Relaxed structures from a DFT study of interstitial Ni in Al2O3 (R-3c)

They can include metastable forms and reference structures, such as a clean host or a free molecule. Learned potentials proposed many of the starting structures, and made any amorphous part.

A periodic cell (Al32NiO48, charge +2, atomic moments summing to 1.9 μB), relaxed in r2SCAN:
81
Lattice="-4.7595 -8.2436 0 -9.5189 0 0 -4.7595 -2.7479 -8.6638" pbc="T T T"
Al -9.51 -8.27 -8.435
Al -11.904 -4.126 -8.434
Al -7.119 -4.125 -8.435
Al -14.27 -8.255 -8.278
O -8.589 -9.624 -7.575
O -11.146 -8.36 -7.563
O -8.75 -6.77 -7.648
O -10.986 -5.536 -7.649
O -6.223 -5.497 -7.563
O -13.538 -4.247 -7.574
O -8.798 -4.216 -7.647
O -11.165 -2.664 -7.563
O -6.406 -2.65 -7.575
O -13.331 -9.627 -7.546
O -15.928 -8.381 -7.545
O -13.552 -6.756 -7.545
Al -11.906 -6.885 -6.751
Al -9.507 -2.745 -6.751
Al -7.121 -6.891 -6.75
Al -4.751 -2.758 -6.749
Al -9.512 -5.507 -6.561
Al -16.659 -9.627 -6.247
Al -11.888 -9.638 -6.247
Al -14.266 -5.5 -6.246
O -15.001 -9.751 -5.41
O -10.251 -9.759 -5.41
O -12.61 -8.14 -5.41
O -7.864 -8.12 -5.401
O -15.201 -6.874 -5.409
O -10.381 -6.885 -5.442
O -12.597 -5.627 -5.402
O -7.882 -5.572 -5.442
O -10.27 -4.065 -5.444
O -5.459 -4.021 -5.409
O -8.072 -2.775 -5.401
O -12.824 -2.74 -5.409
Al -14.271 -8.255 -4.574
Al -9.506 -8.319 -4.582
Al -11.949 -4.105 -4.582
Al -7.078 -4.096 -4.58
Ni -9.51 -5.507 -4.329
Al -11.944 -6.918 -4.077
Al -7.074 -6.908 -4.076
Al -4.752 -2.759 -4.085
Al -9.515 -2.694 -4.076
O -10.95 -8.24 -3.257
O -6.425 -5.387 -3.256
O -11.157 -2.895 -3.257
O -6.198 -8.273 -3.249
O -13.563 -6.993 -3.249
O -8.752 -6.948 -3.213
O -11.139 -5.444 -3.215
O -8.641 -4.129 -3.216
O -3.821 -4.141 -3.25
O -6.412 -2.874 -3.249
O -8.771 -1.255 -3.249
O -4.02 -1.264 -3.249
Al -4.757 -5.515 -2.411
Al -7.135 -1.377 -2.411
Al -2.362 -1.387 -2.412
Al -9.512 -5.509 -2.096
Al -14.27 -8.255 -1.909
Al -9.515 -8.271 -1.908
Al -11.902 -4.122 -1.908
Al -7.118 -4.13 -1.908
O -12.616 -8.364 -1.083
O -7.858 -8.351 -1.095
O -5.484 -6.768 -1.084
O -12.8 -5.518 -1.096
O -5.47 -4.259 -1.113
O -7.876 -2.654 -1.095
O -3.094 -2.632 -1.113
O -10.433 -1.39 -1.083
O -5.691 -1.388 -1.113
O -10.224 -6.8 -1.01
O -8.037 -5.479 -1.01
O -10.274 -4.244 -1.01
Al -4.751 -2.76 -0.381
Al -11.903 -6.889 -0.223
Al -7.118 -6.888 -0.224
Al -9.512 -2.744 -0.223

A periodic cell (Al32NiO48, charge +4), relaxed in r2SCAN:
81
Lattice="-4.7595 -8.2436 0 -9.5189 0 0 -4.7595 -2.7479 -8.6638" pbc="T T T"
Al -14.29 -8.246 -8.424
Al -11.905 -4.09 -8.423
Al -7.177 -4.101 -8.423
Al -9.537 -8.224 -8.254
O -13.362 -9.598 -7.574
O -13.522 -6.741 -7.64
O -6.261 -5.52 -7.641
O -13.591 -4.172 -7.639
O -8.813 -4.227 -7.574
O -11.197 -2.608 -7.573
O -8.577 -9.573 -7.543
O -11.184 -8.385 -7.543
O -15.911 -8.3 -7.527
O -8.852 -6.719 -7.543
O -11.044 -5.466 -7.528
O -6.416 -2.667 -7.529
Al -11.892 -6.914 -6.78
Al -7.223 -6.843 -6.78
Al -9.537 -2.73 -6.757
Al -4.738 -2.677 -6.779
Al -14.297 -5.477 -6.615
Al -16.66 -9.599 -6.245
Al -11.927 -9.615 -6.245
Al -9.545 -5.464 -6.245
O -15.033 -9.733 -5.402
O -10.267 -9.746 -5.408
O -12.642 -8.079 -5.394
O -7.86 -8.099 -5.407
O -15.073 -6.786 -5.373
O -10.488 -6.836 -5.407
O -7.858 -5.614 -5.393
O -12.773 -5.499 -5.369
O -5.524 -4.151 -5.371
O -10.245 -3.99 -5.403
O -12.872 -2.744 -5.394
O -8.093 -2.714 -5.402
Al -14.272 -8.329 -4.574
Al -9.539 -8.228 -4.566
Al -7.261 -4.077 -4.573
Al -11.84 -4.03 -4.575
Ni -4.778 -5.478 -4.323
Al -11.814 -6.881 -4.071
Al -7.235 -6.929 -4.069
Al -9.536 -2.73 -4.079
Al -4.805 -2.628 -4.071
O -6.202 -8.213 -3.252
O -13.551 -6.806 -3.276
O -6.303 -5.459 -3.278
O -11.218 -5.344 -3.251
O -4.001 -4.17 -3.274
O -10.981 -8.244 -3.242
O -8.831 -6.967 -3.242
O -8.588 -4.121 -3.238
O -11.217 -2.857 -3.239
O -6.432 -2.878 -3.25
O -8.808 -1.211 -3.237
O -4.043 -1.225 -3.243
Al -9.529 -5.493 -2.4
Al -2.417 -1.357 -2.4
Al -7.149 -1.343 -2.4
Al -4.777 -5.482 -2.031
Al -14.337 -8.282 -1.866
Al -9.537 -8.227 -1.888
Al -11.852 -4.114 -1.865
Al -7.183 -4.044 -1.864
O -12.66 -8.289 -1.117
O -7.879 -8.349 -1.071
O -10.262 -6.731 -1.072
O -8.031 -5.492 -1.117
O -10.223 -4.237 -1.102
O -3.165 -2.657 -1.119
O -7.891 -2.573 -1.102
O -10.499 -1.385 -1.102
O -5.713 -1.359 -1.072
O -5.484 -6.785 -1.008
O -12.815 -5.438 -1.005
O -5.553 -4.218 -1.006
Al -9.539 -2.732 -0.389
Al -11.898 -6.856 -0.221
Al -7.17 -6.868 -0.222
Al -4.786 -2.712 -0.222

A periodic cell (Al32NiO48), relaxed in r2SCAN:
81
Lattice="-4.7595 -8.2436 0 -9.5189 0 0 -4.7595 -2.7479 -8.6638" pbc="T T T"
Al -14.285 -8.258 -8.352
Al -9.539 -8.262 -8.44
Al -11.907 -4.126 -8.427
Al -7.142 -4.138 -8.427
O -13.361 -9.631 -7.57
O -8.608 -9.617 -7.581
O -15.938 -8.391 -7.557
O -11.179 -8.368 -7.585
O -13.544 -6.768 -7.572
O -8.799 -6.779 -7.633
O -10.993 -5.524 -7.614
O -6.195 -5.507 -7.609
O -13.544 -4.239 -7.584
O -8.817 -4.232 -7.617
O -6.413 -2.653 -7.579
O -11.185 -2.642 -7.584
Al -7.131 -6.898 -6.789
Al -4.749 -2.752 -6.753
Al -11.905 -6.885 -6.737
Al -9.532 -2.752 -6.738
Al -9.56 -5.517 -6.396
Al -11.894 -9.605 -6.263
Al -14.266 -5.517 -6.274
Al -16.662 -9.622 -6.238
O -7.737 -5.611 -5.642
O -10.336 -3.981 -5.488
O -15.01 -9.724 -5.407
O -10.25 -9.738 -5.417
O -12.63 -8.133 -5.419
O -7.876 -8.126 -5.409
O -15.178 -6.887 -5.422
O -10.451 -6.896 -5.442
O -12.625 -5.615 -5.414
O -5.422 -4.007 -5.445
O -12.825 -2.737 -5.411
O -8.059 -2.713 -5.427
Al -7.021 -4.058 -4.676
Al -9.524 -8.253 -4.568
Al -14.273 -8.242 -4.572
Al -11.921 -4.122 -4.572
Ni -8.856 -5.134 -4.286
Al -11.908 -6.878 -4.087
Al -7.116 -6.872 -4.084
Al -9.53 -2.717 -4.069
Al -4.742 -2.739 -4.089
O -10.991 -8.256 -3.252
O -6.387 -5.376 -3.255
O -11.199 -2.864 -3.255
O -6.427 -2.867 -3.278
O -8.791 -1.238 -3.253
O -6.219 -8.25 -3.247
O -8.797 -7.063 -3.202
O -13.556 -6.982 -3.248
O -11.211 -5.404 -3.21
O -3.85 -4.123 -3.25
O -4.037 -1.285 -3.24
O -8.785 -3.926 -2.895
Al -4.76 -5.501 -2.41
Al -7.153 -1.383 -2.41
Al -2.383 -1.377 -2.41
Al -9.596 -5.529 -2.229
Al -9.527 -8.275 -1.919
Al -14.283 -8.247 -1.927
Al -11.923 -4.126 -1.918
Al -7.173 -4.131 -1.93
O -12.638 -8.356 -1.084
O -7.872 -8.375 -1.075
O -5.505 -6.772 -1.082
O -12.839 -5.511 -1.081
O -5.511 -4.247 -1.104
O -3.119 -2.642 -1.092
O -10.442 -1.389 -1.097
O -5.693 -1.389 -1.1
O -10.263 -6.803 -1.041
O -8.079 -5.516 -1.049
O -10.332 -4.28 -0.975
O -7.85 -2.624 -1.048
Al -9.521 -2.76 -0.254
Al -4.774 -2.766 -0.299
Al -11.922 -6.886 -0.228
Al -7.15 -6.892 -0.239

A periodic cell (Al32NiO48, charge -2), relaxed in r2SCAN:
81
Lattice="-4.7595 -8.2436 0 -9.5189 0 0 -4.7595 -2.7479 -8.6638" pbc="T T T"
Al -14.284 -8.223 -8.419
Al -11.885 -4.128 -8.401
Al -9.526 -8.237 -8.344
Al -7.005 -4.086 -8.176
O -11.176 -10.576 -7.754
O -6.22 -5.792 -7.795
O -13.4 -9.571 -7.574
O -15.925 -8.405 -7.556
O -11.185 -8.234 -7.571
O -8.795 -6.756 -7.557
O -13.53 -6.744 -7.569
O -10.951 -5.468 -7.554
O -13.535 -4.226 -7.597
O -11.176 -2.647 -7.555
O -8.596 -9.619 -7.53
O -8.765 -4.206 -7.542
Al -7.15 -6.927 -6.728
Al -11.906 -6.821 -6.709
Al -4.84 -2.759 -6.715
Al -9.53 -2.713 -6.726
O -6.202 -4.026 -6.471
Al -14.353 -5.435 -6.366
Al -11.91 -9.541 -6.327
Al -16.673 -9.636 -6.219
Al -9.542 -5.503 -6.235
O -15.027 -9.727 -5.386
O -10.286 -9.746 -5.414
O -7.885 -8.163 -5.39
O -12.638 -8.12 -5.394
O -15.226 -6.948 -5.415
O -10.415 -6.902 -5.398
O -7.929 -5.679 -5.412
O -12.514 -5.628 -5.409
O -10.24 -3.998 -5.392
O -12.807 -2.737 -5.39
O -8.114 -2.638 -5.431
Al -7.129 -4.062 -4.926
Al -14.278 -8.254 -4.545
Al -9.523 -8.279 -4.55
Al -11.915 -4.108 -4.539
Ni -5.261 -4.929 -4.329
Al -11.868 -6.857 -4.085
Al -7.15 -6.861 -4.052
Al -9.5 -2.739 -4.069
Al -4.803 -2.78 -3.988
O -8.548 -4.118 -3.296
O -6.207 -8.254 -3.212
O -10.976 -8.228 -3.221
O -13.505 -6.983 -3.208
O -8.806 -6.988 -3.24
O -11.123 -5.388 -3.241
O -11.113 -2.82 -3.2
O -4.036 -1.258 -3.225
O -8.792 -1.244 -3.212
O -3.675 -4.079 -3.084
O -6.414 -2.737 -3.097
O -6.461 -5.604 -2.923
Al -9.479 -5.477 -2.428
Al -7.151 -1.321 -2.352
Al -2.388 -1.362 -2.321
Al -4.681 -5.502 -2.238
Al -7.101 -4.092 -1.996
Al -14.28 -8.232 -1.897
Al -9.515 -8.225 -1.906
Al -11.839 -4.087 -1.864
O -12.619 -8.341 -1.055
O -7.871 -8.302 -1.112
O -10.252 -6.753 -1.066
O -8.083 -5.445 -1.065
O -10.186 -4.253 -1.134
O -7.862 -2.628 -1.055
O -3.09 -2.598 -1.054
O -5.395 -6.74 -1.018
O -12.761 -5.48 -1.006
O -5.452 -4.204 -1.044
O -10.421 -1.345 -1.018
O -5.662 -1.327 -1.016
Al -7.145 -6.804 -0.337
Al -9.504 -2.774 -0.278
Al -11.883 -6.875 -0.192
Al -4.71 -2.714 -0.219

A periodic cell (Al32NiO48, charge -1, atomic moments summing to 0.7 μB), relaxed in r2SCAN:
81
Lattice="-4.7595 -8.2436 0 -9.5189 0 0 -4.7595 -2.7479 -8.6638" pbc="T T T"
Al -14.277 -8.233 -8.417
Al -9.51 -8.235 -8.376
Al -11.881 -4.124 -8.419
Al -7.111 -4.098 -8.387
O -6.215 -5.59 -7.688
O -6.431 -2.525 -7.676
O -13.376 -9.591 -7.576
O -8.593 -9.61 -7.551
O -15.927 -8.362 -7.571
O -11.168 -8.317 -7.574
O -13.528 -6.748 -7.582
O -8.785 -6.75 -7.567
O -10.955 -5.485 -7.576
O -13.527 -4.225 -7.61
O -8.771 -4.21 -7.552
O -11.172 -2.634 -7.57
Al -11.883 -6.859 -6.725
Al -7.139 -6.874 -6.73
Al -9.533 -2.721 -6.732
Al -4.791 -2.734 -6.743
Al -14.264 -5.484 -6.372
Al -11.9 -9.59 -6.282
Al -16.674 -9.616 -6.233
Al -9.538 -5.49 -6.243
O -5.868 -3.964 -5.955
O -15.033 -9.716 -5.403
O -10.265 -9.731 -5.399
O -12.629 -8.129 -5.409
O -7.883 -8.14 -5.398
O -15.215 -6.923 -5.437
O -10.42 -6.89 -5.413
O -12.532 -5.627 -5.44
O -7.915 -5.633 -5.405
O -10.258 -3.995 -5.405
O -12.837 -2.744 -5.407
O -8.124 -2.666 -5.428
Al -7.232 -4.042 -4.708
Al -9.527 -8.257 -4.56
Al -14.275 -8.243 -4.558
Al -11.923 -4.11 -4.54
Ni -5.283 -4.923 -4.337
Al -11.876 -6.863 -4.086
Al -7.17 -6.875 -4.064
Al -9.534 -2.72 -4.084
Al -4.76 -2.745 -3.975
O -8.594 -4.109 -3.283
O -10.976 -8.241 -3.234
O -6.21 -8.242 -3.238
O -13.49 -7.027 -3.201
O -8.82 -6.989 -3.241
O -11.138 -5.385 -3.242
O -11.115 -2.814 -3.216
O -6.459 -2.791 -3.194
O -8.796 -1.254 -3.233
O -4.026 -1.242 -3.223
O -3.653 -4.004 -3.071
O -6.548 -5.568 -2.973
Al -9.498 -5.488 -2.414
Al -2.371 -1.358 -2.382
Al -7.157 -1.34 -2.383
Al -4.694 -5.506 -2.296
Al -14.269 -8.233 -1.915
Al -9.52 -8.228 -1.915
Al -11.839 -4.09 -1.865
Al -7.123 -4.116 -1.944
O -12.614 -8.353 -1.063
O -7.867 -8.327 -1.095
O -10.25 -6.755 -1.069
O -10.207 -4.233 -1.095
O -5.466 -4.218 -1.054
O -7.861 -2.634 -1.073
O -5.665 -1.357 -1.055
O -10.424 -1.349 -1.071
O -5.427 -6.756 -1.029
O -12.781 -5.484 -1.029
O -8.086 -5.468 -1.046
O -3.082 -2.591 -1.039
Al -7.134 -6.838 -0.272
Al -9.507 -2.74 -0.277
Al -11.885 -6.871 -0.211
Al -4.734 -2.733 -0.224

A periodic cell (Al32NiO48, charge +1, atomic moments summing to 1 μB), relaxed in r2SCAN:
81
Lattice="-4.7595 -8.2436 0 -9.5189 0 0 -4.7595 -2.7479 -8.6638" pbc="T T T"
Al -9.522 -8.261 -8.438
Al -11.906 -4.114 -8.431
Al -7.133 -4.125 -8.432
Al -14.279 -8.252 -8.312
O -13.355 -9.633 -7.558
O -8.599 -9.619 -7.579
O -15.934 -8.365 -7.555
O -11.177 -8.377 -7.603
O -13.558 -6.754 -7.559
O -8.766 -6.764 -7.632
O -10.989 -5.52 -7.633
O -6.22 -5.493 -7.576
O -13.546 -4.233 -7.573
O -8.805 -4.231 -7.62
O -6.418 -2.65 -7.58
O -11.172 -2.644 -7.575
Al -11.912 -6.9 -6.76
Al -7.127 -6.874 -6.743
Al -9.522 -2.75 -6.736
Al -4.764 -2.753 -6.745
Al -9.538 -5.534 -6.499
Al -16.663 -9.619 -6.251
Al -11.902 -9.632 -6.255
Al -14.275 -5.493 -6.249
O -10.472 -6.99 -5.529
O -10.258 -9.759 -5.421
O -15.012 -9.737 -5.405
O -12.654 -8.154 -5.421
O -7.873 -8.119 -5.413
O -15.201 -6.872 -5.413
O -12.613 -5.618 -5.413
O -7.843 -5.575 -5.439
O -10.282 -4.015 -5.442
O -5.471 -4.016 -5.408
O -8.075 -2.763 -5.401
O -12.827 -2.738 -5.413
Al -9.528 -8.294 -4.603
Al -14.286 -8.249 -4.569
Al -11.944 -4.107 -4.578
Al -7.094 -4.086 -4.557
Ni -9.52 -5.489 -4.327
Al -11.941 -6.906 -4.108
Al -7.095 -6.887 -4.086
Al -9.51 -2.698 -4.061
Al -4.751 -2.743 -4.093
O -6.211 -8.257 -3.25
O -10.964 -8.231 -3.263
O -13.566 -6.979 -3.255
O -6.425 -5.375 -3.251
O -3.838 -4.122 -3.251
O -11.164 -2.877 -3.25
O -4.023 -1.256 -3.259
O -8.757 -6.979 -3.223
O -11.199 -5.421 -3.223
O -6.382 -2.841 -3.243
O -8.778 -1.235 -3.242
O -8.561 -4.003 -3.134
Al -4.762 -5.502 -2.416
Al -7.134 -1.362 -2.408
Al -2.373 -1.375 -2.411
Al -9.5 -5.465 -2.158
Al -14.274 -8.243 -1.919
Al -9.515 -8.245 -1.93
Al -11.91 -4.122 -1.921
Al -7.124 -4.095 -1.903
O -7.866 -8.351 -1.089
O -12.621 -8.345 -1.084
O -5.49 -6.761 -1.091
O -12.818 -5.502 -1.087
O -5.479 -4.241 -1.103
O -7.86 -2.618 -1.061
O -3.104 -2.631 -1.108
O -10.437 -1.378 -1.085
O -5.682 -1.363 -1.105
O -10.231 -6.765 -1.041
O -8.048 -5.476 -1.031
O -10.271 -4.232 -1.031
Al -4.758 -2.743 -0.346
Al -11.905 -6.871 -0.231
Al -7.129 -6.882 -0.233
Al -9.514 -2.735 -0.225

A periodic cell (Al32NiO48, charge +3, atomic moments summing to 1 μB), relaxed in r2SCAN:
81
Lattice="-4.7595 -8.2436 0 -9.5189 0 0 -4.7595 -2.7479 -8.6638" pbc="T T T"
Al -9.505 -8.276 -8.434
Al -11.903 -4.132 -8.429
Al -7.115 -4.123 -8.436
Al -14.268 -8.247 -8.269
O -8.739 -6.773 -7.654
O -8.581 -9.631 -7.574
O -10.978 -5.54 -7.637
O -6.225 -5.496 -7.564
O -13.536 -4.251 -7.578
O -8.798 -4.207 -7.646
O -6.409 -2.642 -7.581
O -13.317 -9.607 -7.549
O -15.92 -8.397 -7.544
O -11.133 -8.343 -7.548
O -13.556 -6.751 -7.546
O -11.149 -2.687 -7.54
Al -11.921 -6.875 -6.758
Al -7.108 -6.905 -6.767
Al -4.75 -2.763 -6.756
Al -9.475 -2.718 -6.776
Al -9.485 -5.517 -6.596
Al -11.877 -9.629 -6.251
Al -14.265 -5.498 -6.253
Al -16.657 -9.639 -6.247
O -14.995 -9.778 -5.411
O -10.247 -9.761 -5.41
O -12.592 -8.133 -5.402
O -7.859 -8.119 -5.402
O -15.195 -6.879 -5.418
O -10.329 -6.843 -5.404
O -12.593 -5.635 -5.395
O -7.893 -5.561 -5.447
O -10.246 -4.166 -5.369
O -5.453 -4.02 -5.415
O -8.08 -2.776 -5.406
O -12.818 -2.747 -5.402
Al -14.266 -8.259 -4.571
Al -9.498 -8.339 -4.588
Al -11.98 -4.113 -4.556
Al -7.061 -4.087 -4.6
Ni -9.511 -5.507 -4.329
Al -11.961 -6.927 -4.058
Al -7.042 -6.901 -4.102
Al -4.756 -2.756 -4.087
Al -9.525 -2.676 -4.07
O -6.204 -8.268 -3.256
O -10.943 -8.238 -3.252
O -8.776 -6.848 -3.289
O -6.429 -5.379 -3.263
O -8.693 -4.171 -3.254
O -11.163 -2.895 -3.256
O -6.43 -2.881 -3.255
O -13.57 -6.995 -3.243
O -11.129 -5.453 -3.211
O -3.827 -4.135 -3.24
O -8.776 -1.254 -3.248
O -4.028 -1.237 -3.247
Al -4.757 -5.517 -2.405
Al -7.146 -1.385 -2.407
Al -2.365 -1.375 -2.412
Al -9.537 -5.498 -2.062
Al -14.273 -8.251 -1.902
Al -9.547 -8.297 -1.882
Al -11.914 -4.109 -1.891
Al -7.101 -4.139 -1.9
O -12.613 -8.372 -1.078
O -7.874 -8.327 -1.118
O -5.487 -6.764 -1.08
O -12.797 -5.518 -1.095
O -5.466 -4.263 -1.112
O -7.889 -2.671 -1.11
O -3.102 -2.617 -1.114
O -10.442 -1.383 -1.084
O -5.705 -1.408 -1.109
O -10.224 -6.808 -1.012
O -8.044 -5.475 -1.021
O -10.284 -4.241 -1.004
Al -4.754 -2.767 -0.389
Al -11.907 -6.891 -0.222
Al -7.119 -6.882 -0.229
Al -9.517 -2.739 -0.224

A periodic cell (Al32NiO48, charge +3, atomic moments summing to 2.9 μB), relaxed in r2SCAN:
81
Lattice="-4.7595 -8.2436 0 -9.5189 0 0 -4.7595 -2.7479 -8.6638" pbc="T T T"
Al -9.51 -8.275 -8.436
Al -11.907 -4.128 -8.437
Al -7.118 -4.124 -8.438
Al -14.268 -8.254 -8.261
O -8.746 -6.771 -7.653
O -10.99 -5.541 -7.656
O -8.585 -9.624 -7.574
O -11.141 -8.355 -7.559
O -6.23 -5.495 -7.558
O -13.538 -4.247 -7.575
O -8.799 -4.215 -7.648
O -11.161 -2.67 -7.561
O -6.41 -2.649 -7.576
O -13.328 -9.624 -7.54
O -15.924 -8.388 -7.541
O -13.557 -6.753 -7.539
Al -11.911 -6.885 -6.758
Al -7.118 -6.9 -6.764
Al -4.753 -2.759 -6.755
Al -9.503 -2.738 -6.76
Al -9.52 -5.514 -6.601
Al -16.657 -9.627 -6.251
Al -11.885 -9.637 -6.253
Al -14.265 -5.499 -6.249
O -15 -9.762 -5.406
O -10.254 -9.767 -5.411
O -12.608 -8.14 -5.409
O -7.865 -8.107 -5.395
O -15.213 -6.868 -5.408
O -10.356 -6.871 -5.435
O -12.589 -5.629 -5.399
O -7.926 -5.558 -5.432
O -10.256 -4.11 -5.436
O -5.456 -4.024 -5.41
O -8.079 -2.784 -5.395
O -12.823 -2.734 -5.412
Al -14.273 -8.254 -4.571
Al -9.509 -8.342 -4.593
Al -11.967 -4.093 -4.59
Al -7.058 -4.086 -4.577
Ni -9.511 -5.508 -4.329
Al -11.964 -6.929 -4.081
Al -7.055 -6.921 -4.068
Al -4.749 -2.76 -4.087
Al -9.513 -2.672 -4.065
O -10.943 -8.23 -3.263
O -6.433 -5.385 -3.259
O -3.809 -4.146 -3.251
O -11.157 -2.908 -3.263
O -4.023 -1.253 -3.252
O -6.199 -8.28 -3.246
O -13.566 -6.99 -3.248
O -8.766 -6.905 -3.222
O -11.096 -5.457 -3.227
O -8.665 -4.143 -3.223
O -6.414 -2.874 -3.249
O -8.769 -1.247 -3.247
Al -4.757 -5.516 -2.409
Al -7.138 -1.377 -2.405
Al -2.366 -1.387 -2.407
Al -9.502 -5.5 -2.057
Al -14.269 -8.255 -1.903
Al -9.52 -8.276 -1.898
Al -11.905 -4.114 -1.894
Al -7.111 -4.129 -1.9
O -12.613 -8.365 -1.083
O -7.862 -8.344 -1.098
O -5.485 -6.767 -1.083
O -12.793 -5.519 -1.101
O -5.465 -4.262 -1.119
O -7.881 -2.659 -1.099
O -3.099 -2.627 -1.117
O -10.437 -1.39 -1.084
O -5.695 -1.39 -1.118
O -10.223 -6.799 -1.01
O -8.033 -5.473 -1.002
O -10.276 -4.243 -1.005
Al -4.754 -2.76 -0.397
Al -11.905 -6.89 -0.221
Al -7.116 -6.886 -0.221
Al -9.512 -2.74 -0.222

A periodic cell (Al32NiO48), relaxed in r2SCAN:
81
Lattice="-4.7595 -8.2436 0 -9.5189 0 0 -4.7595 -2.7479 -8.6638" pbc="T T T"
Al -14.279 -8.237 -8.423
Al -11.884 -4.122 -8.427
Al -7.131 -4.106 -8.412
Al -9.514 -8.229 -8.344
O -6.221 -5.543 -7.651
O -13.368 -9.595 -7.576
O -15.925 -8.358 -7.573
O -11.172 -8.33 -7.56
O -13.53 -6.752 -7.601
O -8.786 -6.743 -7.559
O -10.967 -5.485 -7.578
O -13.537 -4.225 -7.625
O -8.78 -4.214 -7.565
O -11.178 -2.636 -7.566
O -6.427 -2.579 -7.625
O -8.582 -9.602 -7.547
Al -4.766 -2.725 -6.78
Al -11.893 -6.852 -6.728
Al -7.139 -6.873 -6.733
Al -9.53 -2.722 -6.74
Al -14.274 -5.51 -6.389
Al -11.899 -9.585 -6.265
Al -9.532 -5.483 -6.251
Al -16.67 -9.613 -6.228
O -5.682 -3.934 -5.776
O -15.031 -9.722 -5.399
O -10.256 -9.704 -5.4
O -12.632 -8.115 -5.404
O -7.881 -8.128 -5.401
O -15.202 -6.916 -5.449
O -10.443 -6.859 -5.41
O -12.603 -5.596 -5.433
O -7.892 -5.613 -5.409
O -10.25 -3.994 -5.407
O -12.857 -2.753 -5.391
O -8.108 -2.676 -5.432
Al -7.236 -4.044 -4.681
Al -14.278 -8.243 -4.563
Al -9.528 -8.216 -4.565
Al -11.898 -4.109 -4.558
Ni -5.254 -4.902 -4.28
Al -11.896 -6.86 -4.081
Al -7.151 -6.87 -4.071
Al -9.538 -2.724 -4.081
Al -4.761 -2.668 -4.039
O -8.583 -4.115 -3.277
O -10.976 -8.233 -3.239
O -6.206 -8.244 -3.243
O -13.516 -6.997 -3.197
O -8.806 -6.973 -3.247
O -11.157 -5.378 -3.245
O -3.758 -4.068 -3.169
O -11.152 -2.838 -3.231
O -6.436 -2.819 -3.241
O -8.792 -1.258 -3.238
O -4.019 -1.226 -3.229
O -6.465 -5.568 -2.976
Al -9.506 -5.487 -2.411
Al -7.145 -1.351 -2.397
Al -2.373 -1.357 -2.394
Al -4.707 -5.552 -2.219
Al -14.27 -8.252 -1.912
Al -9.516 -8.228 -1.914
Al -11.872 -4.104 -1.9
Al -7.121 -4.126 -1.93
O -12.616 -8.351 -1.069
O -7.863 -8.337 -1.087
O -10.248 -6.754 -1.075
O -8.075 -5.478 -1.058
O -10.227 -4.231 -1.1
O -7.856 -2.636 -1.094
O -3.101 -2.615 -1.071
O -10.437 -1.366 -1.083
O -5.67 -1.364 -1.071
O -5.43 -6.788 -0.988
O -12.784 -5.479 -1.025
O -5.472 -4.231 -1.044
Al -9.508 -2.742 -0.29
Al -11.882 -6.872 -0.214
Al -7.14 -6.853 -0.246
Al -4.744 -2.734 -0.231

A periodic cell (Al32NiO48, charge -2), relaxed in r2SCAN:
81
Lattice="-4.7595 -8.2436 0 -9.5189 0 0 -4.7595 -2.7479 -8.6638" pbc="T T T"
Al -9.504 -8.227 -8.488
Al -14.256 -8.209 -8.412
Al -11.874 -4.103 -8.425
Al -7.106 -4.076 -8.349
O -13.36 -9.587 -7.578
O -8.584 -9.58 -7.58
O -15.897 -8.326 -7.556
O -11.153 -8.348 -7.574
O -13.509 -6.751 -7.601
O -8.778 -6.75 -7.556
O -10.924 -5.458 -7.598
O -13.513 -4.202 -7.554
O -11.155 -2.604 -7.58
O -6.414 -2.547 -7.631
O -6.159 -5.475 -7.549
O -8.778 -4.184 -7.527
Al -11.856 -6.874 -6.808
Al -4.769 -2.691 -6.833
Al -7.103 -6.823 -6.731
Al -9.529 -2.711 -6.718
Al -11.898 -9.593 -6.265
Al -16.664 -9.571 -6.243
Al -9.537 -5.477 -6.229
Al -14.193 -5.389 -6.034
O -5.801 -3.856 -5.687
O -12.367 -5.694 -5.588
O -12.837 -2.717 -5.492
O -15.019 -9.673 -5.412
O -10.241 -9.692 -5.42
O -12.614 -8.141 -5.414
O -7.831 -8.094 -5.396
O -10.351 -6.908 -5.409
O -15.178 -6.83 -5.394
O -7.886 -5.592 -5.41
O -10.269 -3.972 -5.401
O -8.121 -2.686 -5.421
Al -14.25 -8.197 -4.553
Al -7.253 -4.091 -4.59
Al -9.476 -8.248 -4.543
Al -11.98 -4.099 -4.539
O -13.78 -4.703 -4.32
Al -4.921 -2.94 -4.339
Al -11.847 -6.852 -4.145
Al -7.127 -6.818 -4.07
Al -9.523 -2.691 -4.095
O -8.646 -4.091 -3.255
O -6.554 -2.826 -3.314
O -10.955 -8.218 -3.243
O -6.168 -8.159 -3.234
O -13.477 -6.958 -3.236
O -8.78 -6.885 -3.238
O -11.191 -5.348 -3.243
O -6.46 -5.323 -3.235
O -11.085 -2.775 -3.242
O -8.781 -1.208 -3.246
O -3.935 -1.035 -3.193
Al -4.619 -5.211 -2.632
Ni -4.012 -2.85 -2.47
Al -9.53 -5.449 -2.402
Al -7.136 -1.339 -2.413
Al -2.259 -1.286 -2.385
Al -9.478 -8.184 -1.912
Al -14.227 -8.13 -1.919
Al -7.143 -4.1 -1.925
Al -11.875 -4.135 -1.806
O -12.596 -8.331 -1.064
O -7.84 -8.317 -1.054
O -10.236 -6.726 -1.071
O -5.474 -6.728 -1.065
O -8.066 -5.473 -1.08
O -10.216 -4.21 -1.061
O -7.864 -2.602 -1.073
O -10.373 -1.303 -1.06
O -5.66 -1.327 -1.074
O -12.765 -5.523 -0.996
O -5.595 -4.224 -0.962
O -2.962 -2.608 -0.818
Al -7.11 -6.825 -0.262
Al -11.866 -6.862 -0.209
Al -9.504 -2.717 -0.168
Al -4.741 -2.742 -0.187
